Relaxed structures: ScZr3N

In ScZr3N, every N atom was replaced by C or O. Each began in the structure of ScZr3N, and the atoms and the lattice relaxed within its symmetry.

ScZr3N (Pm-3m), relaxed in LDA (GPAW):
{"group": "Pm-3m", "cell": {"a": 4.468}, "sites": [["N", "1b", 0.5, 0.5, 0.5], ["Sc", "1a", 0, 0, 0], ["Zr", "3c", 0, 0.5, 0.5]]}

ScZr3N (Pm-3m), relaxed in OFR2 (VASP):
{"group": "Pm-3m", "cell": {"a": 4.541}, "sites": [["N", "1b", 0.5, 0.5, 0.5], ["Sc", "1a", 0, 0, 0], ["Zr", "3c", 0, 0.5, 0.5]]}

ScZr3N (Pm-3m), relaxed in r2SCAN+rVV10 (VASP):
{"group": "Pm-3m", "cell": {"a": 4.558}, "sites": [["N", "1b", 0.5, 0.5, 0.5], ["Sc", "1a", 0, 0, 0], ["Zr", "3c", 0, 0.5, 0.5]]}

ScZr3N (Pm-3m), relaxed in HSE06 (VASP):
{"group": "Pm-3m", "cell": {"a": 4.556}, "sites": [["N", "1b", 0.5, 0.5, 0.5], ["Sc", "1a", 0, 0, 0], ["Zr", "3c", 0, 0.5, 0.5]]}

ScZr3C (Pm-3m), relaxed in PBEsol (Quantum ESPRESSO):
{"group": "Pm-3m", "cell": {"a": 4.585}, "sites": [["C", "1b", 0.5, 0.5, 0.5], ["Sc", "1a", 0, 0, 0], ["Zr", "3c", 0, 0.5, 0.5]]}

ScZr3C (Pm-3m), relaxed in LDA (GPAW):
{"group": "Pm-3m", "cell": {"a": 4.541}, "sites": [["C", "1b", 0.5, 0.5, 0.5], ["Sc", "1a", 0, 0, 0], ["Zr", "3c", 0, 0.5, 0.5]]}

ScZr3O (Pm-3m), relaxed in LDA (GPAW):
{"group": "Pm-3m", "cell": {"a": 4.443}, "sites": [["O", "1b", 0.5, 0.5, 0.5], ["Sc", "1a", 0, 0, 0], ["Zr", "3c", 0, 0.5, 0.5]]}

ScZr3O (Pm-3m), relaxed in OFR2 (VASP):
{"group": "Pm-3m", "cell": {"a": 4.525}, "sites": [["O", "1b", 0.5, 0.5, 0.5], ["Sc", "1a", 0, 0, 0], ["Zr", "3c", 0, 0.5, 0.5]]}

ScZr3O (Pm-3m), relaxed in r2SCAN+rVV10 (VASP):
{"group": "Pm-3m", "cell": {"a": 4.543}, "sites": [["O", "1b", 0.5, 0.5, 0.5], ["Sc", "1a", 0, 0, 0], ["Zr", "3c", 0, 0.5, 0.5]]}
